Cubic Ta6AlSb from first principles

This crystal was derived from Nb6AlSb (Pm-3) by replacing Nb by Ta.

How was it computed?
We optimised the atoms and lattice with plane-wave PBE in Quantum ESPRESSO, keeping the symmetry. For comparison we relaxed it with the machine-learned potential PET-OMAD-S and rSCAN (VASP).

Computing times, on virtual CPUs of a shared server
Method | k-points | One run
PBE (Quantum ESPRESSO) | 8×8×8 | 1.8 min on 6 CPUs
rSCAN (VASP) | 8×8×8 | not given
PET-OMAD-S | n/a | under 1 s on 1 CPU
One run is the wall time to compute the 8-atom cell from scratch, at fixed geometry with those k-points, plus any analysis of its bands, orbitals and charges, which differs between methods.

The density of states is a broadened average over interpolated bands, and can be 20% or more from the value at the Fermi level itself.

What does the calculation predict?
Formation energy (eV/atom): PBE gives −0.096, PET-OMAD-S gives −0.152, rSCAN gives −0.145
Volume per atom (Å³): PBE gives 18.14, PET-OMAD-S gives 17.55, rSCAN gives 17.93
Bulk modulus (GPa): PET-OMAD-S gives 179
Density of states at E_F (states/eV per atom): PBE gives 1.17, rSCAN gives 1.10

It has no band gap in PBE, and the states at the Fermi level are mainly Ta d.

What is known of its stability?
At 0 K, PET-OMAD-S finds no imaginary vibration in a supercell of 64 atoms.

Where are the atoms?
The crystal is cubic (Pm-3). Its primitive cell in fractional coordinates:
a, b, c = 5.255, 5.255, 5.255 Å; α, β, γ = 90°, 90°, 90°
Al 0.5 0.5 0.5
Ta 0.5 0 0.7472
Ta 0.7472 0.5 0
Ta 0 0.7472 0.5
Ta 0.5 0 0.2528
Ta 0.2528 0.5 0
Ta 0 0.2528 0.5
Sb 0 0 0